Crystal record: InZn5 (P4/mmm)

This crystal was modelled from InAl5 (P4/mmm) by replacing Al by Zn.

Our DFT code relaxed the cell in r2SCAN, with our DFT code's soft PAW datasets, plane waves to 500 eV, Gaussian smearing of 0.1 eV. A copy was also relaxed with the hybrid HSE06 (our DFT code).

Computing times, on virtual CPUs of a shared AMD EPYC server
Method | k-points | One run
r2SCAN (our DFT code) | 12×12×3 | 34 s on 1 CPU
LAK (VASP) | 12×12×3 | not given
HSE06 (our DFT code) | 10×10×3 | 34 s on 4 CPUs
One run is the wall time to compute the 6-atom cell from scratch, at fixed geometry with those k-points, plus any analysis of its bands, orbitals and charges, which differs between methods.

A machine-learned potential finds that this structure, once disturbed, distorts and gains at least 8 meV per atom. The plasma energy is the unscreened one, from the bands' slopes on the Fermi surface, which was sampled on a fine grid of its own, and not on the k-mesh. It is not the plasmon's energy, which is shifted by transitions between bands. Among metals that have been measured, Drude fits to optical data mostly come within 10% of such values for simple and noble metals. They are up to about 40% lower for transition metals and their compounds, and lower still for strongly correlated ones. The mean over directions is a root mean square. The product ρλ of resistivity and mean free path follows from the Fermi surface alone, which was sampled on a fine grid of its own, and not on the k-mesh. It assumes one mean free path λ for all electrons, and gives neither ρ nor λ by itself. The smaller it is, the less resistivity a thin film's or wire's surfaces add. As a guide to real films it is rough: among metals that have been measured, fits to resistivity against thickness match it for some, and are larger for most, at times tenfold. The mean over directions is a harmonic one. HSE06 tends to make a metal's bands too wide and its moments too large, so a GGA is often nearer to measurement.

The crystal is tetragonal, P4/mmm (No. 123), with a = 2.889 Å, c = 11.737 Å. Its sites are Zn 1d (1/2, 1/2, 1/2), 2g (0, 0, 0.3490), 2h (1/2, 1/2, 0.2014); In 1a (0, 0, 0).

At 0 K, PBEsol in our DFT code finds almost no stiffness against one strain. In r2SCAN it is unstable against its elements.

Property | Method and value
Formation energy (eV/atom) | r2SCAN gives 0.096, HSE06 gives 0.078
Volume per atom (Å³) | r2SCAN gives 16.33, HSE06 gives 17.18
Drude plasma energy (mean over directions), in eV | r2SCAN gives 10.13
Resistivity times mean free path, ρλ (mean over directions), in 10⁻¹⁶ Ω m² | r2SCAN gives 7.75

It has no band gap in r2SCAN, and the states at the Fermi level are mainly Zn p and Zn s. It has none in HSE06 either. With a finer grid through the Fermi surface, r2SCAN gives a Drude plasma energy (mean over directions) of 10.53 eV and a resistivity times mean free path, ρλ (mean over directions) of 7.10 × 10⁻¹⁶ Ω m².